Relaxed structures: CoNi3Si8

In CoNi3Si8, every Ni atom was replaced by Ru, Pd or Pt. Each began in the structure of CoNi3Si8, and the atoms and the lattice relaxed within its symmetry.

CoNi3Si8 (R-3m), relaxed in PBE (VASP):
{"group": "R-3m", "cell": {"a": 3.826, "c": 37.484}, "sites": [["Co", "3a", 0, 0, 0], ["Ni", "3b", 0, 0, 0.5], ["Ni", "6c", 0, 0, 0.2499], ["Si", "6c", 0, 0, 0.061], ["Si", "6c", 0, 0, 0.1876], ["Si", "6c", 0, 0, 0.3137], ["Si", "6c", 0, 0, 0.4369]]}

CoNi3Si8 (R-3m), relaxed in SCAN (VASP):
{"group": "R-3m", "cell": {"a": 3.776, "c": 37.064}, "sites": [["Co", "3a", 0, 0, 0], ["Ni", "3b", 0, 0, 0.5], ["Ni", "6c", 0, 0, 0.2497], ["Si", "6c", 0, 0, 0.0609], ["Si", "6c", 0, 0, 0.1876], ["Si", "6c", 0, 0, 0.3136], ["Si", "6c", 0, 0, 0.4369]]}

CoPt3Si8 (R-3m), relaxed in SCAN (VASP):
{"group": "R-3m", "cell": {"a": 3.966, "c": 39.116}, "sites": [["Co", "3a", 0, 0, 0], ["Pt", "3b", 0, 0, 0.5], ["Pt", "6c", 0, 0, 0.2517], ["Si", "6c", 0, 0, 0.0574], ["Si", "6c", 0, 0, 0.1889], ["Si", "6c", 0, 0, 0.3168], ["Si", "6c", 0, 0, 0.4359]]}

CoRu3Si8 (R-3m), held on the lattice of CoNi3Si8, relaxed in PBE (VASP):
{"group": "R-3m", "cell": {"a": 3.827, "c": 37.486}, "sites": [["Co", "3a", 0, 0, 0], ["Ru", "3b", 0, 0, 0.5], ["Ru", "6c", 0, 0, 0.2535], ["Si", "6c", 0, 0, 0.0588], ["Si", "6c", 0, 0, 0.1901], ["Si", "6c", 0, 0, 0.3168], ["Si", "6c", 0, 0, 0.437]]}
